Relaxed structures: Ta6NbC7

Hydrostatic pressure was applied to Ta6NbC7. The atoms and the lattice relaxed at each pressure.

Ta6NbC7 (R-3m), at 3 GPa, relaxed in r2SCAN (VASP):
{"group": "R-3m", "cell": {"a": 3.152, "c": 54.032}, "sites": [["C", "3a", 0, 0, 0], ["C", "6c", 0, 0, 0.1425], ["C", "6c", 0, 0, 0.2858], ["C", "6c", 0, 0, 0.4285], ["Nb", "3b", 0, 0, 0.5], ["Ta", "6c", 0, 0, 0.0713], ["Ta", "6c", 0, 0, 0.2142], ["Ta", "6c", 0, 0, 0.3571]]}

Ta6NbC7 (R-3m), at 6 GPa, relaxed in r2SCAN (VASP):
{"group": "R-3m", "cell": {"a": 3.143, "c": 53.881}, "sites": [["C", "3a", 0, 0, 0], ["C", "6c", 0, 0, 0.1425], ["C", "6c", 0, 0, 0.2858], ["C", "6c", 0, 0, 0.4285], ["Nb", "3b", 0, 0, 0.5], ["Ta", "6c", 0, 0, 0.0713], ["Ta", "6c", 0, 0, 0.2142], ["Ta", "6c", 0, 0, 0.3571]]}

Ta6NbC7 (R-3m), at 9 GPa, relaxed in r2SCAN (VASP):
{"group": "R-3m", "cell": {"a": 3.134, "c": 53.735}, "sites": [["C", "3a", 0, 0, 0], ["C", "6c", 0, 0, 0.1425], ["C", "6c", 0, 0, 0.2858], ["C", "6c", 0, 0, 0.4285], ["Nb", "3b", 0, 0, 0.5], ["Ta", "6c", 0, 0, 0.0713], ["Ta", "6c", 0, 0, 0.2142], ["Ta", "6c", 0, 0, 0.3571]]}

Ta6NbC7 (R-3m), at 12 GPa, relaxed in r2SCAN (VASP):
{"group": "R-3m", "cell": {"a": 3.126, "c": 53.585}, "sites": [["C", "3a", 0, 0, 0], ["C", "6c", 0, 0, 0.1425], ["C", "6c", 0, 0, 0.2858], ["C", "6c", 0, 0, 0.4285], ["Nb", "3b", 0, 0, 0.5], ["Ta", "6c", 0, 0, 0.0713], ["Ta", "6c", 0, 0, 0.2142], ["Ta", "6c", 0, 0, 0.3571]]}

Ta6NbC7 (R-3m), at 12 GPa, relaxed in PBEsol (VASP):
{"group": "R-3m", "cell": {"a": 3.109, "c": 53.288}, "sites": [["C", "3a", 0, 0, 0], ["C", "6c", 0, 0, 0.1426], ["C", "6c", 0, 0, 0.2857], ["C", "6c", 0, 0, 0.4286], ["Nb", "3b", 0, 0, 0.5], ["Ta", "6c", 0, 0, 0.0714], ["Ta", "6c", 0, 0, 0.2142], ["Ta", "6c", 0, 0, 0.3571]]}
